Relaxed structures: Y2CdS4

In Y2CdS4 at 1.5 GPa, every Y atom was replaced by Al or La. Each began in the structure of Y2CdS4, and the atoms and the lattice relaxed at 1.5 GPa within its symmetry.

Y2CdS4 (Fd-3m), at 1.5 GPa, relaxed in LDA (VASP):
{"group": "Fd-3m", "origin": 2, "cell": {"a": 10.969}, "sites": [["Cd", "8b", 0.125, 0.125, 0.625], ["S", "32e", 0.0062, 0.0062, 0.2438], ["Y", "16c", 0, 0, 0]]}

Al2CdS4 (Fd-3m), at 1.5 GPa, relaxed in LDA (VASP):
{"group": "Fd-3m", "origin": 2, "cell": {"a": 10.128}, "sites": [["Al", "16c", 0, 0, 0], ["Cd", "8b", 0.125, 0.125, 0.625], ["S", "32e", 0.0139, 0.0139, 0.2361]]}

La2CdS4 (Fd-3m), at 1.5 GPa, relaxed in LDA (VASP):
{"group": "Fd-3m", "origin": 2, "cell": {"a": 11.431}, "sites": [["Cd", "8b", 0.125, 0.125, 0.625], ["La", "16c", 0, 0, 0], ["S", "32e", 0.0029, 0.0029, 0.2471]]}
